Trigonal HfTi3MoTe10 from first principles

This crystal was built from HfTi3MoSe10 (P3m1; itself made from HfTi4Se10 by substitution) by replacing Se by Te.

rev-vdW-DF2: plane-wave DFT (VASP), gave the structure
r2SCAN+rVV10: meta-GGA DFT (VASP), at the rev-vdW-DF2 geometry
MS-B86bl: meta-GGA DFT (VASP), at the rev-vdW-DF2 geometry

Computing times, on virtual CPUs of a shared Intel Xeon server
Method | k-points | One run
rev-vdW-DF2 (VASP) | 10×10×1 | not given
r2SCAN+rVV10 (VASP) | 10×10×1 | not given
MS-B86bl (VASP) | 10×10×1 | not given
HSE06 (VASP) | 5×5×1 | not given
PBEsol+DMFT (w2dynamics) | 10×10×1 | 19 min on 16 CPUs
One run is the wall time to compute the 15-atom cell from scratch, at fixed geometry with those k-points, plus any analysis of its bands, orbitals and charges, which differs between methods. DMFT's k-points and times are for primitive cells, which can have fewer atoms, and one run covers its bands and all the iterations of its loop.

A machine-learned potential finds that this structure, once disturbed, distorts and gains at least 32 meV per atom. MS-B86bl is a meta-GGA “made simple”, meant for molecules on metals. The density of states is a broadened average over interpolated bands, and can be 20% or more from the value at the Fermi level itself.

The crystal is trigonal (P3m1). Its primitive cell in POSCAR format:
HfTi3MoTe10
1.0
3.75 0 0
-1.875 3.2476 0
0 0 32.7881
Ti Te Mo Hf
3 10 1 1
Direct
0 0 0.2964
0 0 0.0979
0 0 0.7043
0.6667 0.3333 0.2438
0.6667 0.3333 0.0453
0.6667 0.3333 0.8485
0.6667 0.3333 0.6518
0.6667 0.3333 0.4435
0.3333 0.6667 0.1503
0.3333 0.6667 0.9539
0.3333 0.6667 0.7568
0.3333 0.6667 0.5571
0.3333 0.6667 0.3489
0 0 0.9012
0 0 0.5003

Property | Method and value
Formation energy (eV/atom) | rev-vdW-DF2 gives −0.595
Volume per atom (Å³) | rev-vdW-DF2 gives 26.62
Density of states within 0.4 eV of E_F (states/eV per atom) | rev-vdW-DF2 gives 0.57, r2SCAN+rVV10 gives 0.49, MS-B86bl gives 0.50

It has no band gap in rev-vdW-DF2. Dynamical mean-field theory (PBEsol+DMFT in w2dynamics; U = 3.2 eV and J = 0.53 eV on Mo d; U = 3.7 eV and J = 0.57 eV on Ti d; a static U of 2 eV on Te p) describes the paramagnet at 600 K. Such results depend on U and J, and some true Mott insulators stay metals. The paramagnet is a Fermi liquid. It has a mass enhancement of 1.2 and no large unscreened d moment.